Computed properties of Zn3Cd2S3Se2 (Cm)

This crystal was derived from Cd5S3Se2 (Cm; itself made from CdS by substitution) by replacing 60% of the Cd by Zn in an ordered pattern.

The geometry is from PBE (420 eV cutoff) under symmetry constraints. Values from the machine-learned potential PET-OMat-S and r2SCAN follow a separate relaxation.

Computing times, on virtual CPUs of a shared Intel Xeon (Granite Rapids) server
Method | k-points | One run
PBE | 6×6×6 | 3.2 min on 2 CPUs
r2SCAN | 6×6×6 | 2.2 min on 2 CPUs
PET-OMat-S | n/a | under 1 s on 1 CPU
One run is the wall time to compute the 10-atom cell from scratch, at fixed geometry with those k-points, plus any analysis of its bands, orbitals and charges, which differs between methods.

The formation energy's elemental references include the S8 molecule.

data_Zn3Cd2S3Se2
_symmetry_space_group_name_H-M 'Cm'
_symmetry_Int_Tables_number 8
_cell_length_a 13.474
_cell_length_b 4.056
_cell_length_c 9.925
_cell_angle_alpha 90
_cell_angle_beta 119.04
_cell_angle_gamma 90
loop_
_atom_site_label
_atom_site_fract_x
_atom_site_fract_y
_atom_site_fract_z
S1 0.0109 0 0.2535
S2 0.5838 0 0.6247
S3 0.1936 0 0.0447
Se1 0.7982 0 0.4647
Se2 0.4111 0 0.8619
Zn1 0.0094 0 0.0138
Zn2 0.5938 0 0.3934
Cd1 0.192 0 0.7862
Cd2 0.8043 0 0.2007
Zn3 0.4028 0 0.6063

Property | PBE | PET-OMat-S | r2SCAN
Band gap (eV) | 1.16 | n/a | 1.76
Formation energy (eV/atom) | −0.710 | −0.706 | −0.868
Volume per atom (Å³) | 23.71 | 23.80 | 23.00
Bulk modulus (GPa) | n/a | 57 | n/a
Harmonic-mean electron mass (m_e) | 0.114 | n/a | 0.149
Harmonic-mean hole mass (m_e) | 0.27 | n/a | 0.33

In PBE the gap is direct; the valence edge is mainly Se p and S p; the conduction edge is mainly Zn s, Cd s and S s.

At 0 K, PET-OMat-S finds no imaginary vibration in a supercell of 80 atoms. Its PBE energy of mixing from Cd5S3Se2 and Zn5S3Se2 in the Cm structure is +8 meV/atom.